Crystal record: ZrTiNSe (P-6m2)

ZrTiNSe was modelled from ZrTiCSe (P-6m2) by replacing C by N.

How was it computed?
We optimised the atoms and lattice with plane-wave r2SCAN in our DFT code, keeping the symmetry. For comparison we relaxed it with PBEsol (our DFT code).

Computing times, on virtual CPUs of a shared AMD EPYC server
Method | k-points | One run
r2SCAN (our DFT code) | 13×13×3 | 58 s on 1 CPU
PBEsol (our DFT code) | 13×13×3 | 32 s on 1 CPU
LAK (VASP) | 13×13×3 | not given
HSE06 (our DFT code) | 11×11×3 | 48 s on 6 CPUs
HISS (our DFT code) | 11×11×3 | 50 s on 6 CPUs
PBEsol+DMFT (w2dynamics) | 14×14×4 | not given
One run is the wall time to compute the 8-atom cell from scratch, at fixed geometry with those k-points, plus any analysis of its bands, orbitals and charges, which differs between methods. DMFT's k-points and times are for primitive cells, which can have fewer atoms, and one run covers its bands and all the iterations of its loop.

The resistivity is only the part that phonons cause in a perfect, ordered crystal, by the Boltzmann equation with harmonic phonons and no thermal expansion. In tests, half of 74 compounds measured 1.1 to 2 times r2SCAN's value, or 1.2 to 2.1 times PBEsol's, in part from their defects. A quarter measured more, carbides often several times as much, and a few about a third less than was computed. The mean over directions is the inverse of the mean conductivity, and is near a polycrystal's value.

Where are the atoms?
The crystal is hexagonal (P-6m2). Its primitive cell in POSCAR format:
ZrTiNSe
1.0
3.3722 0 0
-1.6861 2.9204 0
0 0 11.8376
N Ti Se Zr
2 2 2 2
Direct
0.6667 0.3333 0.2338
0.6667 0.3333 0.7662
0.3333 0.6667 0.1532
0.3333 0.6667 0.8468
0 0 0
0.3333 0.6667 0.5
0 0 0.3334
0 0 0.6666

What is known of its stability?
At 0 K, r2SCAN finds no imaginary vibration in a supercell of 256 atoms.

What does the calculation predict?
Property | Method and value
Formation energy (eV/atom) | r2SCAN gives −1.590, PBEsol gives −1.577
Volume per atom (Å³) | r2SCAN gives 14.57, PBEsol gives 14.12
Resistivity from phonons at 300 K (mean over directions), in μΩ cm | r2SCAN gives 30.8, PBEsol gives 23.9
Bulk modulus (GPa) | PBEsol gives 173

It has no band gap in r2SCAN, and the states at the Fermi level are mainly Ti d and Zr d. It has none in HSE06 or HISS either. Dynamical mean-field theory (PBEsol+DMFT in w2dynamics; U = 4.6 eV and J = 0.57 eV on Ti d; a static U of 6 eV on N p and 3 eV on Se p) describes the paramagnet at 600 K. Such results depend on U and J, and some true Mott insulators stay metals. The paramagnet is a Fermi liquid. It has a mass enhancement of 1.2 and no large unscreened d moment.